Relaxed structures: LaCoP3

In LaCoP3, every P atom was replaced by As or Sb. Each began in the structure of LaCoP3, and the atoms and the lattice relaxed within its symmetry.

LaCoAs3 (C2/m), held on the lattice of LaCoP3, relaxed in PBEsol (VASP):
{"group": "C2/m", "cell": {"a": 9.787, "b": 4.264, "c": 9.844, "beta": 98.13}, "sites": [["As", "4i", 0.0545, 0.5, 0.3521], ["As", "4i", 0.1785, 0.5, 0.9899], ["As", "4i", 0.1848, 0, 0.4247], ["Co", "4i", 0.0219, 0.5, 0.1295], ["La", "4i", 0.1498, 0, 0.7332]]}
